Relaxed structures: GaAlSb2

In GaAlSb2, one Sb atom in 18 (site 5 of 6) was replaced by C, Si or Ge. All runs used one cell of 36 atoms, in which the atoms and the lattice relaxed.

C substituting for Sb (site 5 of 6) in GaAlSb2 (P3m1), 1 in 18, relaxed in PBEsol (VASP):
{"group": "P31m", "cell": {"a": 7.357, "c": 21.22}, "sites": [["Al", "1a", 0, 0, 0.1714], ["Al", "2b", "1/3", "2/3", 0.1563], ["Al", "3c", 0, 0.6583, 0.3331], ["Al", "3c", 0, 0.6752, 0.674], ["C", "1a", 0, 0, 0.9579], ["Ga", "1a", 0, 0, 0.4982], ["Ga", "1a", 0, 0, 0.8631], ["Ga", "2b", "1/3", "2/3", 0.5065], ["Ga", "2b", "1/3", "2/3", 0.8393], ["Ga", "3c", 0, 0.7356, 0.9896], ["Sb", "1a", 0, 0, 0.2959], ["Sb", "1a", 0, 0, 0.6224], ["Sb", "2b", "1/3", "2/3", 0.2837], ["Sb", "2b", "1/3", "2/3", 0.631], ["Sb", "2b", "1/3", "2/3", 0.9621], ["Sb", "3c", 0, 0.6606, 0.4593], ["Sb", "3c", 0, 0.6807, 0.1156], ["Sb", "3c", 0, 0.6815, 0.7994]]}

Si substituting for Sb (site 5 of 6) in GaAlSb2 (P3m1), 1 in 18, relaxed in PBEsol (VASP):
{"group": "P31m", "cell": {"a": 7.447, "c": 21.356}, "sites": [["Al", "1a", 0, 0, 0.1671], ["Al", "2b", "1/3", "2/3", 0.1641], ["Al", "3c", 0, 0.6652, 0.3341], ["Al", "3c", 0, 0.6681, 0.67], ["Ga", "1a", 0, 0, 0.5013], ["Ga", "1a", 0, 0, 0.8457], ["Ga", "2b", "1/3", "2/3", 0.5027], ["Ga", "2b", "1/3", "2/3", 0.837], ["Ga", "3c", 0, 0.6918, 0.9963], ["Sb", "1a", 0, 0, 0.2922], ["Sb", "1a", 0, 0, 0.6252], ["Sb", "2b", "1/3", "2/3", 0.2898], ["Sb", "2b", "1/3", "2/3", 0.6267], ["Sb", "2b", "1/3", "2/3", 0.9604], ["Sb", "3c", 0, 0.6656, 0.4596], ["Sb", "3c", 0, 0.669, 0.1211], ["Sb", "3c", 0, 0.6717, 0.795], ["Si", "1a", 0, 0, 0.9585]]}

Ge substituting for Sb (site 5 of 6) in GaAlSb2 (P3m1), 1 in 18, relaxed in PBEsol (VASP):
{"group": "P31m", "cell": {"a": 7.455, "c": 21.378}, "sites": [["Al", "1a", 0, 0, 0.167], ["Al", "2b", "1/3", "2/3", 0.1649], ["Al", "3c", 0, 0.6656, 0.3343], ["Al", "3c", 0, 0.6675, 0.6695], ["Ga", "1a", 0, 0, 0.5015], ["Ga", "1a", 0, 0, 0.8438], ["Ga", "2b", "1/3", "2/3", 0.5024], ["Ga", "2b", "1/3", "2/3", 0.8366], ["Ga", "3c", 0, 0.6878, 0.9971], ["Ge", "1a", 0, 0, 0.9583], ["Sb", "1a", 0, 0, 0.2921], ["Sb", "1a", 0, 0, 0.6253], ["Sb", "2b", "1/3", "2/3", 0.2904], ["Sb", "2b", "1/3", "2/3", 0.6263], ["Sb", "2b", "1/3", "2/3", 0.9601], ["Sb", "3c", 0, 0.666, 0.4596], ["Sb", "3c", 0, 0.6683, 0.1218], ["Sb", "3c", 0, 0.6706, 0.7945]]}
